Relaxed structures from a DFT study of interstitial W in Ga2O3 (C2/m)

They can include metastable forms and reference structures, such as a clean host or a free molecule. Learned potentials proposed many of the starting structures, and made any amorphous part.

A periodic cell (Ga64O96W, charge +6), relaxed in r2SCAN:
161
Lattice="0 -12.1589 0 10.8679 0 5.6456 -2.7772 -6.0795 11.2817" pbc="T T T"
O -0.26 -10.639 1.375
O -0.329 -7.621 1.35
O -0.332 -1.497 1.351
Ga 0.732 -12.172 1.635
Ga 0.731 -9.108 1.638
Ga 0.581 -6.073 1.694
Ga 0.57 -3.049 1.692
O 3.586 -10.641 2.193
O 3.613 -4.558 2.194
O 3.53 -7.71 2.297
O 3.536 -1.414 2.298
O 1.137 -12.172 3.418
O 1.136 -9.108 3.421
O 1.201 -6.07 3.419
O 1.2 -3.053 3.414
Ga 4.087 -10.637 3.945
Ga 4.034 -4.559 4.022
Ga 4.073 -7.637 4.051
Ga 4.079 -1.483 4.053
O 5.03 -6.088 4.204
O 5.033 -3.032 4.21
O 5.083 -12.137 4.346
O 5.083 -9.137 4.345
Ga 7.011 -12.164 4.512
Ga 0.818 -10.64 4.542
Ga 7.011 -9.106 4.51
Ga 0.816 -13.7 4.567
Ga 0.814 -7.581 4.571
Ga 0.816 -4.562 4.604
Ga 6.894 -6.092 4.66
Ga 6.896 -3.026 4.662
O 8.866 -12.185 5.25
O 2.721 -10.639 5.213
O 8.865 -9.09 5.249
O 2.722 -13.668 5.306
O 2.72 -7.612 5.309
O 8.802 -6.078 5.278
O 2.698 -4.56 5.302
O 8.802 -3.042 5.279
O 0.655 -12.182 5.944
O 6.924 -10.637 5.854
O 0.654 -9.095 5.945
O 6.748 -7.627 5.98
O 0.65 -6.091 5.997
O 6.726 -4.56 5.997
O 0.649 -3.026 5.996
O 6.749 -1.492 5.985
Ga 2.511 -12.163 6.558
Ga 8.77 -10.638 6.595
Ga 2.51 -9.118 6.561
Ga 8.637 -7.609 6.671
Ga 2.517 -6.086 6.714
Ga 8.588 -4.562 6.706
Ga 2.516 -3.035 6.712
Ga 8.635 -1.51 6.673
O -1.683 -13.631 7.046
O -1.683 -7.638 7.045
O 4.433 -6.114 6.997
O -1.714 -4.556 7.005
O 10.482 -4.564 7.001
O 4.431 -3.007 6.996
O 4.478 -12.025 7.199
O -1.421 -10.637 7.159
Ga 5.78 -10.645 7.18
O 4.481 -9.258 7.199
Ga -0.704 -15.2 7.287
Ga 5.43 -13.664 7.301
Ga 5.432 -7.617 7.297
Ga -0.702 -6.069 7.287
Ga 5.378 -4.56 7.286
Ga -0.511 -12.228 7.369
Ga -0.515 -9.044 7.368
O 2.164 -10.639 7.732
O 8.228 -12.109 7.806
O 8.231 -9.166 7.805
O 8.248 -6.101 7.835
O 8.252 -3.021 7.837
O 2.216 -13.603 7.85
O 2.217 -7.674 7.853
O 2.206 -4.559 7.858
Ga 3.716 -10.638 8.639
O -0.167 -15.184 9.052
O 5.892 -13.675 9.081
O 5.723 -10.639 9.096
O 5.891 -7.6 9.079
O -0.166 -6.088 9.053
O 5.861 -4.557 9.054
O -0.14 -12.17 9.156
O -0.141 -9.102 9.155
Ga 8.87 -12.18 9.512
Ga 8.871 -9.096 9.512
Ga 2.56 -13.611 9.636
Ga 2.562 -7.658 9.639
Ga 8.753 -6.063 9.598
Ga 2.679 -4.556 9.624
Ga 8.753 -3.055 9.602
O 3.607 -15.123 9.929
O 9.769 -13.709 9.896
O 9.768 -7.568 9.898
O 3.609 -6.147 9.929
O 9.768 -4.559 9.895
O 3.614 -11.989 10.025
O 9.746 -10.638 9.979
O 3.617 -9.284 10.024
Ga -0.543 -16.715 10.189
Ga 5.521 -15.221 10.204
Ga -0.572 -13.707 10.237
Ga -0.619 -10.636 10.203
Ga -0.572 -7.565 10.234
Ga 5.524 -6.053 10.203
Ga 5.669 -12.242 10.256
Ga 5.672 -9.033 10.251
O 1.335 -16.718 10.926
O 7.409 -15.174 10.914
O 7.505 -12.107 10.898
O 1.422 -10.626 10.933
O 7.505 -9.169 10.897
O 7.411 -6.099 10.912
O 1.308 -13.611 11.019
O 1.31 -7.668 11.023
W 3.103 -10.634 11.525
O -0.721 -15.183 11.61
O 5.141 -10.644 11.64
O -0.72 -6.096 11.609
O 5.369 -4.557 11.597
O 5.41 -13.586 11.662
O -0.816 -12.11 11.661
O -0.828 -9.162 11.655
O 5.414 -7.688 11.659
Ga 7.819 -10.639 12.084
Ga 1.159 -15.233 12.313
Ga 7.316 -13.725 12.305
Ga 7.32 -7.548 12.304
Ga 1.161 -6.049 12.313
Ga 7.251 -4.556 12.318
Ga 0.847 -12.298 12.528
Ga 0.828 -8.984 12.527
O 3.031 -12.113 12.604
O 3.056 -9.168 12.613
O 3.061 -15.175 12.669
O 3.064 -6.101 12.666
Ga 4.045 -16.716 12.907
Ga 4.08 -13.695 12.956
Ga 4.09 -7.575 12.958
O 6.888 -15.176 13.469
O 6.912 -11.996 13.469
Ga 5.591 -10.636 13.471
O 6.911 -9.275 13.47
O 6.886 -6.096 13.467
O 4.576 -16.715 14.653
O 4.549 -13.615 14.697
O 4.548 -7.655 14.702
O 4.421 -10.639 14.771
Ga 7.417 -15.204 15.23
Ga 7.417 -6.07 15.229
Ga 7.416 -12.178 15.339
Ga 7.416 -9.1 15.339
O 8.416 -16.717 15.52
O 8.41 -13.677 15.494
O 8.38 -10.639 15.534
O 8.409 -7.597 15.489

A periodic cell (Ga64O96W, charge +5, atomic moments summing to 1 μB), relaxed in r2SCAN:
161
Lattice="0 -12.1589 0 10.8679 0 5.6456 -2.7772 -6.0795 11.2817" pbc="T T T"
O -0.293 -10.61 1.361
O -0.293 -1.547 1.365
Ga 0.692 -9.084 1.648
Ga 0.684 -12.157 1.655
Ga 0.689 -3.076 1.65
O 3.549 -10.615 2.213
O 3.482 -7.456 2.181
Ga 2.148 -6.08 2.203
O 3.481 -4.703 2.183
O 3.546 -1.541 2.213
O 1.192 -12.156 3.41
O 1.171 -9.06 3.409
O 1.178 -3.094 3.409
O 1.037 -6.077 3.535
Ga 4.066 -10.641 3.977
Ga 3.985 -7.66 4.009
Ga 3.982 -4.491 4.01
Ga 4.064 -1.509 3.977
O 5.085 -9.091 4.205
O 4.9 -6.075 4.176
O 5.079 -3.06 4.207
O 5.066 -12.155 4.257
Ga 0.839 -13.674 4.559
Ga 6.97 -12.16 4.587
Ga 0.838 -10.637 4.56
Ga 6.968 -9.165 4.633
Ga 6.962 -2.992 4.641
Ga 0.741 -7.622 4.664
Ga 0.742 -4.532 4.662
Ga 6.557 -6.076 4.89
O 2.718 -13.693 5.261
O 8.842 -12.158 5.291
O 2.718 -10.616 5.26
O 8.823 -9.047 5.308
O 2.67 -7.599 5.284
O 8.916 -6.081 5.286
O 2.669 -4.556 5.287
O 8.822 -3.105 5.31
O 0.672 -12.157 5.97
O 6.79 -10.628 5.995
O 0.646 -9.123 5.976
O 6.716 -7.591 6.034
O 0.618 -6.078 6.028
O 6.716 -4.555 6.029
O 0.647 -3.032 5.975
O 6.788 -1.522 5.996
Ga 2.543 -12.158 6.645
Ga 8.675 -10.664 6.696
Ga 2.524 -9.126 6.678
Ga 2.504 -6.078 6.698
Ga 2.524 -3.029 6.681
Ga 8.674 -1.49 6.695
Ga 8.541 -7.674 6.828
Ga 8.545 -4.479 6.833
O 10.541 -7.521 6.918
O 4.45 -6.076 6.938
O 10.533 -4.633 6.921
O -1.646 -13.683 7.047
O 4.443 -12.155 7.021
O -1.646 -10.639 7.046
O 4.437 -9.141 6.988
O -1.709 -7.601 7.016
O -1.708 -4.559 7.016
O 4.436 -3.011 6.989
Ga -0.686 -15.222 7.268
Ga 5.453 -13.664 7.308
Ga -0.649 -12.16 7.286
Ga 5.455 -10.645 7.307
Ga -0.689 -9.098 7.268
Ga -0.725 -6.081 7.321
Ga 5.341 -7.614 7.392
Ga 5.344 -4.537 7.387
O 2.162 -13.668 7.825
O 2.161 -10.647 7.822
O 2.205 -7.606 7.842
O 8.262 -6.077 7.839
O 2.203 -4.551 7.842
O 8.306 -12.156 7.85
O 8.269 -9.176 7.891
O 8.265 -2.977 7.892
O -0.171 -15.262 9.036
O -0.175 -9.06 9.037
O 5.893 -13.687 9.088
O -0.168 -12.161 9.088
O 5.89 -10.631 9.088
O 5.931 -7.59 9.107
O -0.214 -6.082 9.079
O 5.931 -4.569 9.104
Ga 2.749 -13.7 9.542
Ga 2.752 -10.624 9.537
Ga 8.817 -12.157 9.609
Ga 2.639 -7.593 9.623
Ga 8.741 -6.078 9.642
Ga 2.642 -4.573 9.621
Ga 8.78 -9.14 9.66
Ga 8.778 -3.016 9.661
O 3.658 -15.226 9.941
O 9.8 -13.679 9.914
O 9.8 -10.636 9.913
O 3.656 -9.097 9.942
O 9.738 -7.599 9.884
O 3.651 -6.083 9.908
O 9.739 -4.555 9.882
O -2.437 -13.609 10.007
O 3.645 -12.162 9.987
O -2.445 -10.714 10.009
Ga -0.447 -13.76 10.095
Ga -0.445 -10.562 10.098
Ga -0.581 -16.748 10.234
Ga 5.569 -15.209 10.248
Ga 5.589 -12.159 10.231
Ga -0.582 -7.574 10.233
Ga 5.569 -9.111 10.251
Ga 5.55 -6.08 10.284
O 1.306 -16.717 10.933
O 1.378 -13.683 10.9
O 7.474 -12.16 10.903
O 1.377 -10.646 10.894
O 1.303 -7.609 10.934
O 7.445 -15.205 10.955
O 7.446 -9.116 10.953
O 7.42 -6.081 10.959
W -2.774 -12.159 11.278
O -0.729 -15.135 11.618
O 5.423 -13.681 11.643
O -0.818 -12.16 11.639
O 5.422 -10.639 11.647
O -0.73 -9.189 11.619
O -0.749 -6.081 11.638
O 5.375 -7.622 11.669
O 5.375 -4.545 11.668
Ga 1.526 -12.161 12.04
Ga 1.13 -15.248 12.287
Ga 7.35 -13.705 12.268
Ga 7.35 -10.617 12.267
Ga 1.123 -9.072 12.295
Ga 1.122 -6.079 12.342
Ga 7.253 -7.6 12.369
Ga 7.253 -4.564 12.37
O 3.011 -15.18 12.721
O 3.188 -12.163 12.749
O 3.006 -9.147 12.723
O 3.026 -6.084 12.672
Ga 4.106 -13.747 12.915
Ga 4.103 -10.579 12.918
Ga 4.029 -16.73 12.952
Ga 4.027 -7.598 12.952
O 7.057 -12.161 13.399
O 6.914 -15.145 13.519
O 6.922 -9.177 13.52
O 6.899 -6.082 13.518
O 4.545 -16.697 14.716
O 4.605 -13.537 14.743
Ga 5.934 -12.16 14.722
O 4.604 -10.783 14.747
O 4.543 -7.625 14.716
Ga 7.404 -15.163 15.278
Ga 7.4 -9.153 15.28
Ga 7.408 -6.081 15.274
O 8.386 -16.692 15.564
O 8.385 -7.627 15.568

A periodic cell (Ga32O48W, charge +5, atomic moments summing to 1 μB), relaxed in r2SCAN:
81
Lattice="7.5168 1.5199 -5.6385 -6.1282 7.5993 -0.0024 4.7396 7.5993 5.6432" pbc="T T T"
O 3.409 6.087 -5.285
Ga 5.328 3.081 -4.706
Ga 5.273 6.068 -4.565
O 7.195 3.055 -4.288
O 1.074 7.572 -4.293
Ga 8.094 4.609 -3.969
Ga 2.045 6.048 -4.013
Ga 1.977 9.113 -3.944
O 4.944 1.515 -3.68
O 4.942 4.519 -3.435
O 4.887 7.562 -3.379
O 2.545 6.067 -2.236
O 8.598 7.652 -2.239
O 2.533 9.122 -2.181
O 2.575 12.195 -2.247
O 2.763 2.928 -2.121
Ga -1.735 8.848 -2.066
Ga 5.38 4.473 -1.656
Ga 5.507 7.53 -1.665
Ga 5.514 10.673 -1.704
Ga -0.723 6.109 -1.644
O 0.333 4.607 -1.414
O 0.041 7.82 -1.366
O 6.411 12.223 -1.394
O 6.411 5.981 -1.348
O 6.364 9.108 -1.269
O 0.249 10.516 -1.261
Ga 8.317 6.096 -1.09
Ga 2.286 7.566 -1.142
Ga 2.284 10.712 -1.147
Ga 2.225 4.585 -1.039
Ga 8.282 9.111 -1.001
Ga 1.996 1.572 -0.863
O 10.21 9.126 -0.455
O 4.132 7.623 -0.351
O 4.127 10.631 -0.372
O 4.085 13.66 -0.377
O 4.058 4.587 -0.31
O -2.062 6.114 -0.317
O -2.026 9.164 -0.255
W -0.049 9.186 0.168
O 2.01 6.195 0.316
O 8.179 7.549 0.309
O 8.166 10.679 0.327
O 2.044 12.09 0.347
O 1.958 3.095 0.378
O -4.166 7.636 0.364
O 1.893 9.092 0.375
Ga 4.401 9.148 0.787
Ga 3.955 15.149 0.932
Ga 3.926 6.122 1.013
Ga 3.913 12.183 1.027
Ga -2.397 7.539 1.176
Ga -2.412 10.777 1.206
O -0.343 4.625 1.338
O -0.369 7.68 1.281
O -0.398 10.659 1.316
O 5.825 6.126 1.444
O 5.809 12.085 1.44
O 6.037 9.118 1.534
Ga 0.669 6.127 1.628
Ga 0.695 12.174 1.649
Ga 6.96 7.545 1.69
Ga 6.98 10.689 1.739
O 3.543 7.779 2.177
Ga 2.212 9.123 2.221
O -2.624 9.15 2.212
O 3.517 10.498 2.193
O 3.553 13.682 2.213
O 3.477 4.714 2.251
O 1.204 12.161 3.408
O 0.993 9.136 3.462
O 1.403 15.321 3.485
Ga 4.084 7.601 3.993
Ga 4.048 10.725 4.01
Ga -2.076 12.226 3.994
O 4.99 9.168 4.231
O -1.014 13.728 4.209
Ga 0.771 10.689 4.623
Ga 0.856 13.65 4.62
O 2.69 10.669 5.253

A periodic cell (Ga64O96W, charge +5, atomic moments summing to 1 μB), relaxed in r2SCAN:
161
Lattice="0 -12.1589 0 10.8679 0 5.6456 -2.7772 -6.0795 11.2817" pbc="T T T"
O -0.322 -7.579 1.338
O -0.31 -1.536 1.323
O -0.309 -4.565 1.369
Ga 0.709 -6.077 1.638
Ga 0.695 -3.05 1.647
Ga 0.605 -12.166 1.715
Ga 0.589 -9.107 1.732
O 3.52 -10.635 2.221
O 3.574 -4.562 2.187
O 3.513 -7.521 2.257
O 3.52 -1.585 2.251
O 1.182 -12.154 3.44
O 1.184 -9.132 3.448
O 1.127 -6.088 3.42
O 1.128 -3.031 3.424
Ga 4.089 -4.556 3.939
Ga 4.009 -10.636 4.015
Ga 4.056 -7.574 4.011
Ga 4.046 -1.539 4.015
O 5.014 -12.159 4.217
O 5.017 -9.116 4.224
O 5.072 -6.075 4.264
O 5.071 -3.036 4.262
Ga 0.818 -13.671 4.595
Ga 0.807 -10.646 4.624
Ga 6.886 -9.099 4.647
Ga 0.825 -7.613 4.587
Ga 6.972 -6.076 4.56
Ga 0.85 -4.558 4.569
Ga 6.973 -3.037 4.557
Ga 6.881 -12.18 4.651
O 2.739 -4.558 5.213
O 2.711 -13.67 5.296
O 8.808 -12.16 5.281
O 2.681 -10.64 5.313
O 8.809 -9.125 5.277
O 2.717 -7.614 5.29
O 8.843 -6.099 5.26
O 8.845 -3.022 5.257
O 0.634 -12.172 6.009
O 6.742 -10.64 6.009
O 0.637 -9.113 6.013
O 6.771 -7.602 5.973
O 0.687 -6.113 5.952
O 6.798 -4.559 5.97
O 0.681 -3.018 5.966
O 6.771 -1.522 5.968
Ga 2.617 -6.108 6.559
Ga 8.667 -4.563 6.641
Ga 2.597 -3.003 6.601
Ga 2.51 -12.16 6.719
Ga 8.617 -10.64 6.697
Ga 2.51 -9.125 6.715
Ga 8.643 -7.594 6.675
Ga 8.646 -1.527 6.676
O 4.422 -12.162 7.007
O -1.717 -10.655 7.016
O 10.541 -10.639 6.964
O 4.419 -9.118 7.013
O 4.47 -6.075 7.038
O -1.687 -13.756 7.082
O -1.698 -7.574 7.08
O 4.465 -3.045 7.059
O -1.467 -4.576 7.156
Ga 5.435 -13.663 7.261
Ga -0.714 -12.176 7.293
Ga 5.404 -10.64 7.31
Ga -0.707 -9.145 7.301
Ga 5.433 -7.614 7.261
Ga -0.556 -6.165 7.293
Ga 5.476 -4.562 7.28
Ga -0.518 -15.159 7.36
O 2.189 -4.56 7.633
O 8.297 -12.169 7.835
O 8.29 -9.11 7.839
O 8.268 -6.073 7.825
O 8.283 -3.051 7.821
O 2.175 -13.732 7.867
O 2.17 -10.643 7.868
O 2.18 -7.544 7.865
O 5.943 -13.64 9.036
O -0.186 -12.191 9.057
O 5.911 -10.643 9.074
O -0.187 -9.115 9.067
O 5.875 -7.623 9.054
O -0.02 -5.988 9.112
O 5.914 -4.572 9.102
O -0.047 -15.351 9.161
Ga 1.571 -4.923 9.207
Ga 8.886 -6.104 9.528
Ga 8.876 -3.019 9.535
Ga 2.645 -13.754 9.633
Ga 8.758 -12.148 9.607
Ga 2.665 -10.676 9.626
Ga 8.76 -9.134 9.611
Ga 2.645 -7.623 9.636
O 9.773 -13.649 9.926
O 3.644 -12.221 9.92
O 9.766 -10.641 9.902
O 3.642 -9.123 9.934
O 9.777 -7.634 9.929
O 3.395 -5.888 9.931
O 3.66 -15.306 10.041
O 9.757 -4.561 10.007
Ga 5.649 -15.128 10.106
Ga 5.673 -6.133 10.138
Ga -0.531 -13.657 10.248
Ga 5.545 -12.144 10.221
Ga -0.551 -10.658 10.21
Ga 5.543 -9.15 10.223
Ga -0.555 -7.673 10.285
Ga -0.813 -16.681 10.428
O 7.499 -15.225 10.895
O 7.428 -12.182 10.93
O 1.323 -10.647 10.923
O 7.418 -9.096 10.924
O 7.518 -6.07 10.905
O 1.348 -16.707 11.016
O 1.312 -13.73 10.969
O 1.299 -7.574 10.963
W 3.321 -16.677 11.426
O 5.415 -13.776 11.63
O -0.732 -12.173 11.612
O 5.385 -10.644 11.631
O -0.738 -9.129 11.629
O 5.38 -7.491 11.611
O -0.803 -6.065 11.64
O -0.818 -15.201 11.68
O 5.267 -4.621 11.659
Ga 7.776 -4.56 12.038
Ga 7.296 -13.657 12.286
Ga 1.16 -12.137 12.317
Ga 7.249 -10.652 12.346
Ga 1.154 -9.148 12.327
Ga 7.281 -7.641 12.288
Ga 0.958 -15.105 12.489
Ga 0.977 -6.157 12.485
O 2.997 -15.226 12.594
O 3.067 -12.174 12.648
O 3.061 -9.091 12.648
O 3.005 -6.027 12.563
Ga 4.07 -13.677 12.936
Ga 4.042 -10.63 12.937
Ga 4.042 -7.572 12.938
Ga 5.595 -16.752 13.5
O 6.892 -15.369 13.47
O 6.909 -12.207 13.484
O 6.896 -9.095 13.477
O 6.904 -5.958 13.481
O 4.539 -13.729 14.692
O 4.558 -10.636 14.692
O 4.542 -7.541 14.687
O 4.417 -16.721 14.784
Ga 7.408 -9.139 15.248
Ga 7.383 -15.164 15.316
Ga 7.413 -12.171 15.256
Ga 7.384 -6.145 15.326
O 8.32 -16.734 15.495
O 8.443 -13.708 15.486
O 8.409 -10.651 15.523
O 8.446 -7.601 15.477

A periodic cell (Ga32O48W, charge +5, atomic moments summing to 1 μB), relaxed in r2SCAN:
81
Lattice="7.5168 1.5199 -5.6385 -6.1282 7.5993 -0.0024 4.7396 7.5993 5.6432" pbc="T T T"
O 3.435 6.023 -5.28
Ga 5.688 3.042 -4.867
Ga 5.278 6.116 -4.592
O 7.349 2.999 -4.164
O 1.052 7.567 -4.207
Ga 8.241 4.586 -3.971
Ga 2.066 6.021 -3.985
Ga 2.128 9.014 -3.981
O 4.867 1.669 -3.456
Ga 3.535 3.05 -3.421
O 4.868 4.425 -3.443
O 4.94 7.612 -3.398
O 2.577 6.055 -2.223
O 8.747 7.514 -2.236
O 2.659 9.246 -2.175
Ga 3.997 10.623 -2.197
O 2.659 12.003 -2.168
O 2.394 3.04 -2.105
Ga -0.715 9.083 -1.653
Ga 5.398 4.654 -1.636
Ga -0.685 6.113 -1.63
Ga 5.449 7.651 -1.633
Ga 5.435 13.606 -1.635
O 0.178 10.67 -1.454
O 0.287 4.593 -1.361
O 6.467 6.106 -1.415
O 0.356 7.634 -1.426
O 6.473 9.185 -1.269
O 6.459 12.06 -1.269
Ga 8.449 9.03 -1.165
Ga 2.16 1.493 -0.963
Ga 2.164 4.592 -0.985
Ga 8.347 6.086 -1.008
Ga 2.24 7.55 -1.027
Ga 1.844 10.631 -0.758
O 4.078 4.582 -0.353
O -2.046 9.104 -0.39
O 10.264 9.097 -0.353
O -2.037 6.073 -0.348
O 4.08 7.642 -0.339
O 4.167 10.637 -0.349
O 4.077 13.635 -0.324
W 6.124 10.634 0.018
O 8.176 7.639 0.346
O 2.047 3.043 0.397
O 2.037 6.072 0.364
O -4.077 7.563 0.365
O 1.975 9.113 0.39
O 8.079 10.636 0.375
O 1.987 12.177 0.374
Ga -2.165 7.552 0.998
Ga -2.159 10.653 0.973
Ga 3.91 15.188 1.027
Ga 3.909 6.045 1.082
Ga 3.788 9.034 1.161
Ga 3.797 12.243 1.187
O 5.811 6.15 1.346
O 5.789 9.203 1.291
O -0.258 10.658 1.312
O 5.774 12.089 1.29
O -0.353 4.513 1.442
O -0.288 7.554 1.374
Ga 0.686 6.036 1.645
Ga 6.818 7.659 1.655
Ga 0.599 9.1 1.74
Ga 0.614 12.224 1.692
O -2.399 9.106 2.11
O 3.616 4.496 2.23
O 3.52 10.637 2.189
O 3.521 7.54 2.251
O 3.507 13.761 2.257
O 1.214 12.202 3.41
O 1.121 15.247 3.428
O 1.215 9.112 3.469
Ga 4.138 10.647 3.916
Ga 4.121 7.52 3.97
O 4.995 9.087 4.347
O -1.073 13.595 4.313
Ga 0.944 10.71 4.504
Ga 0.83 13.698 4.576
O 2.764 10.634 5.269

A periodic cell (Ga32O48W, charge +6), relaxed in HSE06:
81
Lattice="7.5168 1.5199 -5.6385 -6.1282 7.5993 -0.0024 4.7396 7.5993 5.6432" pbc="T T T"
Ga 5.194 6.053 -4.744
Ga 5.265 3.086 -4.581
O 7.15 3.021 -4.252
O 1.281 7.608 -4.133
Ga 8.12 4.565 -3.978
Ga 2.186 6.024 -3.95
Ga 2.175 9.203 -3.934
O 4.847 7.568 -3.601
O 4.905 4.597 -3.452
O 4.892 1.367 -3.449
Ga 6.357 7.585 -2.638
O 2.52 2.996 -2.245
O 2.587 6.049 -2.185
O 8.392 7.6 -2.236
O 2.558 9.172 -2.152
O 2.5 12.153 -2.212
Ga 5.283 4.645 -1.671
Ga 5.213 10.517 -1.67
Ga 5.453 13.553 -1.659
Ga -0.672 6.1 -1.649
Ga -0.689 9.178 -1.612
O 0.21 10.738 -1.413
O 6.311 11.984 -1.354
O 0.269 4.588 -1.315
O 6.318 6.247 -1.275
O 0.261 7.633 -1.32
O 6.313 8.945 -1.277
Ga 2.164 7.608 -1.179
Ga 2.19 4.512 -1.107
Ga 8.372 6.003 -1.069
Ga 8.391 9.196 -1.052
Ga 2.09 1.538 -1.043
Ga 2.091 10.657 -1.043
O -2.112 6.066 -0.485
O 4.174 7.64 -0.387
O -2.096 9.096 -0.395
O 10.212 9.059 -0.392
O 4.065 13.712 -0.355
O 4.03 4.558 -0.307
O 3.973 10.608 -0.271
W 5.838 7.642 0.228
O 2.087 6.143 0.263
O -4.183 7.617 0.276
O 7.842 7.611 0.348
O 8.082 13.617 0.264
O 1.946 3.048 0.353
O 1.868 9.097 0.378
O 8.127 10.555 0.372
O 1.98 12.231 0.355
Ga 4.395 15.213 0.798
Ga -2.335 7.573 0.876
Ga -2.311 10.56 1.047
Ga 3.888 12.172 1.034
Ga 3.73 5.898 1.171
Ga 3.522 9.268 1.239
O 5.734 6.126 1.278
O 5.729 9.096 1.303
O -0.409 10.631 1.349
O 5.767 12.193 1.424
O -0.375 4.652 1.52
Ga 0.82 6.076 1.479
O -0.419 7.461 1.523
Ga 0.636 12.108 1.621
Ga 0.492 9.084 1.667
Ga 6.775 10.676 1.651
O 3.52 7.577 2.153
O -2.615 9.014 2.176
O 3.503 13.87 2.176
Ga 2.174 15.221 2.179
O 3.426 4.465 2.27
O 3.448 10.777 2.286
O 1.105 9.099 3.4
O 0.988 12.156 3.384
O 0.957 15.192 3.426
Ga 4.077 7.6 3.912
Ga 3.995 10.686 4.04
O 4.958 9.151 4.195
O -1.217 13.625 4.299
Ga 0.715 10.621 4.532
Ga 0.694 13.646 4.57
O 2.623 10.618 5.278

A periodic cell (Ga32O48W, charge +5, net moment 1 μB), relaxed in HSE06:
81
Lattice="7.5168 1.5199 -5.6385 -6.1282 7.5993 -0.0024 4.7396 7.5993 5.6432" pbc="T T T"
O 3.368 6.093 -5.264
Ga 5.303 3.016 -4.57
Ga 5.186 6.006 -4.505
O 7.208 3.118 -4.31
O 1.134 7.624 -4.335
Ga 2.001 9.191 -3.968
Ga 1.99 6.071 -3.91
O 4.931 7.608 -3.476
O 5.027 1.472 -3.419
O 4.937 4.519 -3.41
O 2.596 2.967 -2.253
O 2.588 6.081 -2.179
O 2.584 9.173 -2.246
O 2.494 12.219 -2.234
O 8.552 7.613 -2.103
Ga 5.517 4.5 -1.687
Ga 5.529 7.618 -1.745
Ga -0.682 9.057 -1.646
Ga 5.451 10.681 -1.641
O 6.414 9.159 -1.376
O 6.478 12.206 -1.433
O 0.352 4.63 -1.275
O 6.386 6.065 -1.321
O 0.34 7.514 -1.273
O 0.311 10.573 -1.343
Ga 2.325 4.475 -1.179
Ga 2.337 7.685 -1.152
Ga 2.216 10.675 -1.084
Ga 2.216 1.537 -1.027
Ga 8.289 6.063 -0.976
Ga 8.292 9.165 -0.995
O 4.138 4.549 -0.373
O -1.937 6.084 -0.393
O 4.151 7.598 -0.392
O -2.054 9.084 -0.354
O 10.206 9.154 -0.361
O 4.092 10.649 -0.369
O 4.082 13.673 -0.397
W 0.002 6.084 -0.013
O 2.056 3.081 0.337
O 1.944 6.082 0.374
O -4.137 7.619 0.356
O 8.175 7.614 0.391
O 2.056 9.077 0.353
O 8.165 10.642 0.358
O 2.049 12.135 0.353
Ga 4.29 6.09 0.751
Ga 3.89 9.175 1.033
Ga -2.217 10.629 1.01
Ga 3.965 12.126 0.988
Ga 3.967 15.225 0.97
Ga -2.319 7.692 1.161
O -0.332 4.659 1.258
O -0.346 7.536 1.259
O 5.951 6.052 1.439
O 5.777 9.083 1.422
O -0.332 10.617 1.411
O 5.844 12.13 1.366
Ga 0.684 3.114 1.632
Ga 6.841 7.634 1.645
Ga 0.676 9.068 1.633
Ga 6.806 10.607 1.629
Ga 0.727 12.07 1.631
O 3.707 13.676 2.1
O 3.48 4.721 2.179
Ga 2.152 6.095 2.21
O 3.478 7.468 2.19
O -2.595 9.199 2.236
O 3.576 10.665 2.229
O 1.165 9.105 3.399
O 1.255 12.299 3.435
Ga 2.577 13.671 3.415
O 1.253 15.046 3.448
Ga 4.006 7.698 3.994
Ga 4.066 10.699 3.995
Ga -2.108 12.132 3.98
O 5.07 9.148 4.215
O -1.218 13.716 4.185
Ga 0.849 10.596 4.594
Ga 0.438 13.678 4.878
O 2.685 10.694 5.273

A periodic cell (Ga32O48W, charge +4, net moment 2 μB), relaxed in HSE06:
81
Lattice="7.5168 1.5199 -5.6385 -6.1282 7.5993 -0.0024 4.7396 7.5993 5.6432" pbc="T T T"
O 3.447 6.074 -5.267
Ga 5.659 3.062 -4.906
Ga 5.283 6.144 -4.598
O 7.325 3.032 -4.2
O 1.061 7.606 -4.218
Ga 2.054 6.044 -4
Ga 2.121 9.06 -3.997
O 4.864 1.699 -3.452
Ga 3.523 3.077 -3.472
O 4.861 4.452 -3.434
O 4.974 7.636 -3.405
O 2.549 6.086 -2.232
O 8.726 7.548 -2.236
O 2.661 9.274 -2.201
Ga 4.005 10.649 -2.164
O 2.658 12.023 -2.188
O 2.454 3.069 -2.103
Ga -0.715 9.118 -1.658
Ga 5.402 4.665 -1.64
Ga -0.677 6.137 -1.644
Ga 5.47 7.68 -1.637
O 0.291 4.616 -1.37
O 6.463 6.118 -1.418
O 0.348 7.665 -1.433
O 0.195 10.69 -1.437
O 6.5 9.191 -1.295
O 6.505 12.113 -1.303
Ga 8.44 9.067 -1.156
Ga 2.167 1.517 -0.982
Ga 2.168 4.621 -0.998
Ga 8.349 6.119 -1.011
Ga 2.241 7.578 -1.039
Ga 1.863 10.658 -0.739
O 4.083 4.606 -0.357
O -2.026 6.108 -0.361
O 4.076 7.648 -0.372
O -2.038 9.132 -0.387
O 10.283 9.108 -0.369
O 4.081 13.669 -0.354
O 4.089 10.657 -0.323
W 6.125 10.661 0.005
O 8.178 10.667 0.327
O 2.044 3.069 0.386
O 2.033 6.094 0.361
O -4.078 7.594 0.357
O 8.183 7.652 0.359
O 1.97 9.13 0.383
O 1.98 12.211 0.372
Ga -2.162 7.58 0.998
Ga -2.161 10.684 0.982
Ga 3.915 15.201 1.015
Ga 3.917 6.077 1.07
Ga 3.813 9.077 1.138
Ga 3.824 12.252 1.158
O 5.759 9.205 1.309
O -0.256 10.679 1.324
O 5.765 12.133 1.302
O -0.341 4.537 1.434
O 5.818 6.167 1.35
O -0.284 7.586 1.371
Ga 0.683 6.065 1.644
Ga 6.799 7.697 1.646
Ga 0.721 3.083 1.657
Ga 0.611 9.124 1.739
Ga 0.621 12.245 1.696
O -2.449 9.132 2.102
O 3.63 4.533 2.224
O 3.535 7.572 2.228
O 3.508 10.669 2.194
O 3.537 13.771 2.24
O 1.24 9.131 3.449
O 1.212 12.229 3.414
O 1.115 15.266 3.42
Ga 4.127 7.554 3.946
Ga 4.135 10.677 3.904
Ga -2.051 12.101 3.998
O 5 9.121 4.32
O -1.072 13.632 4.293
Ga 0.934 10.725 4.503
Ga 0.829 13.722 4.574
O 2.777 10.673 5.261
